Relaxed structures: GeSi2

In GeSi2, every Ge atom was replaced by C or Sn. Each began in the structure of GeSi2, and the atoms and the lattice relaxed within its symmetry.

GeSi2 (Imm2), relaxed in PBE (VASP):
{"group": "Imm2", "cell": {"a": 3.929, "b": 11.777, "c": 5.55}, "sites": [["Ge", "4d", 0, 0.3338, 0.7501], ["Si", "2a", 0, 0, 0.75], ["Si", "2b", 0, 0.5, 0.4923], ["Si", "4d", 0, 0.164, 0.5037]]}

GeSi2 (Imm2), relaxed in LAK (VASP):
{"group": "Imm2", "cell": {"a": 3.932, "b": 11.783, "c": 5.553}, "sites": [["Ge", "4d", 0, 0.3338, 0.7504], ["Si", "2a", 0, 0, 0.7496], ["Si", "2b", 0, 0.5, 0.4915], ["Si", "4d", 0, 0.1638, 0.5041]]}

CSi2 (Imm2), relaxed in PBE (VASP):
{"group": "Imm2", "cell": {"a": 3.217, "b": 10.131, "c": 4.809}, "sites": [["C", "4d", 0, 0.1739, 0.2534], ["Si", "2a", 0, 0, 0.4217], ["Si", "2b", 0, 0.5, 0.2609], ["Si", "4d", 0, 0.3108, 0.5303]]}

SnSi2 (Imm2), relaxed in LAK (VASP):
{"group": "Imm2", "cell": {"a": 4.149, "b": 12.458, "c": 5.893}, "sites": [["Si", "2a", 0, 0, 0.7478], ["Si", "2b", 0, 0.5, 0.4667], ["Si", "4d", 0, 0.1553, 0.5175], ["Sn", "4d", 0, 0.3361, 0.7503]]}

SnSi2 (Imm2), held on the lattice of GeSi2, relaxed in PBE (VASP):
{"group": "Imm2", "cell": {"a": 3.929, "b": 11.777, "c": 5.55}, "sites": [["Si", "2a", 0, 0, 0.2469], ["Si", "2b", 0, 0.5, 0.5338], ["Si", "4d", 0, 0.1552, 0.4827], ["Sn", "4d", 0, 0.3358, 0.2519]]}
